LaIn2Ga4 (Cmm2)

LaIn2Ga4 was modelled from LaAl6 (P4/nbm; itself made from LaGa6 by substitution) by replacing Al by In, then replacing 66.7% of the In by Ga in an ordered pattern.

Method
VASP relaxed the cell in PBEsol, with PBE PAW potentials (Ga_d, In_d, La), a 450 eV cutoff, Gaussian smearing of 0.1 eV. A copy was also relaxed with the machine-learned potential PET-OMat-S.

Computing times, on virtual CPUs of a shared server
Method | k-points | One run
PBEsol (VASP) | 5×5×4 | 2.9 min on 6 CPUs
r2SCAN (VASP) | 5×5×4 | 4.3 min on 8 CPUs
PET-OMat-S | n/a | under 1 s on 1 CPU
One run is the wall time to compute the 14-atom cell from scratch, at fixed geometry with those k-points, plus any analysis of its bands, orbitals and charges, which differs between methods.

A machine-learned potential finds that this structure, once disturbed, distorts and gains at least 7 meV per atom. The density of states is a broadened average over interpolated bands, and can be 20% or more from the value at the Fermi level itself.

Structure
data_LaIn2Ga4
_symmetry_space_group_name_H-M 'Cmm2'
_symmetry_Int_Tables_number 35
_cell_length_a 8.642
_cell_length_b 8.927
_cell_length_c 7.958
_cell_angle_alpha 90
_cell_angle_beta 90
_cell_angle_gamma 90
loop_
_atom_site_label
_atom_site_fract_x
_atom_site_fract_y
_atom_site_fract_z
Ga1 0.25 0.25 0.1593
In1 0.25 0.25 0.8293
Ga2 0 0.2746 0.3467
Ga3 0 0.1562 0.6366
Ga4 0.3448 0 0.6604
In2 0.2199 0 0.3581
La1 0 0.5 0.0194
La2 0 0 0.9997

Stability
At 0 K, PET-OMat-S finds a vibration that is very soft or unstable.

Properties
Property | Method and value
Formation energy (eV/atom) | PBEsol gives −0.324, PET-OMat-S gives −0.287
Volume per atom (Å³) | PBEsol gives 21.93, PET-OMat-S gives 23.29
Density of states within 0.4 eV of E_F (states/eV per atom) | PBEsol gives 0.24

It has no band gap in PBEsol. With 7×7×5 k-points in place of 5×5×4, PBEsol gives a density of states within 0.4 eV of E_F of 0.26 states/eV per atom.